Relaxed structures: HfB2

Films of HfB2 with (11-20) faces were cut to different thicknesses. Each has the bulk's composition, and bare surfaces. The in-plane lattice was held at the bulk's, and all atoms relaxed.

The (11-20) surface of HfB2 (P6/mmm), 10.9 Å film, relaxed in r2SCAN (VASP):
21
Lattice="3.4796 0 0 0 5.4259 0 0 0 22.3779" pbc="T T F"
Hf 0 2.713 6.418
B 1.74 0.863 6.531
B 1.74 4.563 6.531
Hf 0 0 8.014
B 1.74 1.817 8.02
B 1.74 3.609 8.02
B 1.74 0.908 9.614
Hf 0 2.713 9.618
B 1.74 4.518 9.614
Hf 0 0 11.189
B 1.74 1.807 11.189
B 1.74 3.619 11.189
B 1.74 0.908 12.764
Hf 0 2.713 12.76
B 1.74 4.518 12.764
Hf 0 0 14.364
B 1.74 1.817 14.358
B 1.74 3.609 14.358
B 1.74 0.863 15.847
B 1.74 4.563 15.847
Hf 0 2.713 15.96
